MnPtNi4 (Cmmm)

The starting structure is a calculated one from the Alexandria database (agm005814281).

How was it computed?
Structure relaxed by r2SCAN in our DFT code. Relaxed separately: the hybrid HSE06 (our DFT code) and PBEsol (our DFT code).

Computing times, on virtual CPUs of a shared AMD EPYC server
Method | k-points | One run
r2SCAN (our DFT code) | 11×11×10 | 94 s on 2 CPUs
r2SCAN (VASP) | 11×11×10 | not given
PBEsol (our DFT code) | 11×11×10 | 1.7 min on 1 CPU
r2SCAN (our DFT code, second run) | 11×11×10 | 1.7 min on 1 CPU
mBEEF (VASP) | 11×11×10 | not given
HSE06 (our DFT code) | 9×9×8 | 70 s on 12 CPUs
PBEsol+DMFT (w2dynamics) | 10×10×10 | not given
One run is the wall time to compute the 6-atom cell from scratch, at fixed geometry with those k-points, plus any analysis of its bands, orbitals and charges, which differs between methods. DMFT's k-points and times are for primitive cells, which can have fewer atoms, and one run covers its bands and all the iterations of its loop.

r2SCAN tends to overstate a metal's moments. The formation energy's elemental references include antiferromagnetic fcc Mn. HSE06 tends to make a metal's bands too wide and its moments too large, so a GGA is often nearer to measurement. The density of states is a broadened average over interpolated bands, and can be 20% or more from the value at the Fermi level itself. Bulk MnPtNi4 was computed with parallel spins. At its relaxed geometry under PBEsol, the lower of two antiparallel starts ends about 35 meV per magnetic atom higher, and no other order was tried.

What does the calculation predict?
Method | Formation energy (eV/atom) | Spin moment per atom (μB) | Volume per atom (Å³) | Density of states at E_F (states/eV per atom)
r2SCAN | −0.219 | 1.16 | 11.90 | 0.71
HSE06 | −0.336 | 1.34 | 12.64 | 0.29
PBEsol | −0.112 | 1.01 | 11.56 | 1.04

It has no band gap in r2SCAN, and the states at the Fermi level are mainly Ni d. It has none in HSE06 either. The hybrid HISS in our DFT code has no result, as it relaxes the crystal to another structure. Dynamical mean-field theory (PBEsol+DMFT in w2dynamics; U = 6 eV and J = 0.76 eV on Mn d; U = 8.5 eV and J = 0.93 eV on Ni d) describes the paramagnet at 600 K. Such results depend on U and J. The paramagnet is a metal whose carriers scatter off the localised d electrons of Mn, so no mass enhancement is given. It has unscreened d moments of up to 3.7 μB.

What is known of its stability?
At 0 K, PBEsol finds no imaginary vibration at the zone centre.

Where are the atoms?
data_MnPtNi4
_symmetry_space_group_name_H-M 'Cmmm'
_symmetry_Int_Tables_number 65
_cell_length_a 3.638
_cell_length_b 10.747
_cell_length_c 3.653
_cell_angle_alpha 90
_cell_angle_beta 90
_cell_angle_gamma 90
loop_
_atom_site_label
_atom_site_fract_x
_atom_site_fract_y
_atom_site_fract_z
Mn1 0 0 0
Ni1 0 0.3275 0
Ni2 0 0.1745 0.5
Pt1 0 0.5 0.5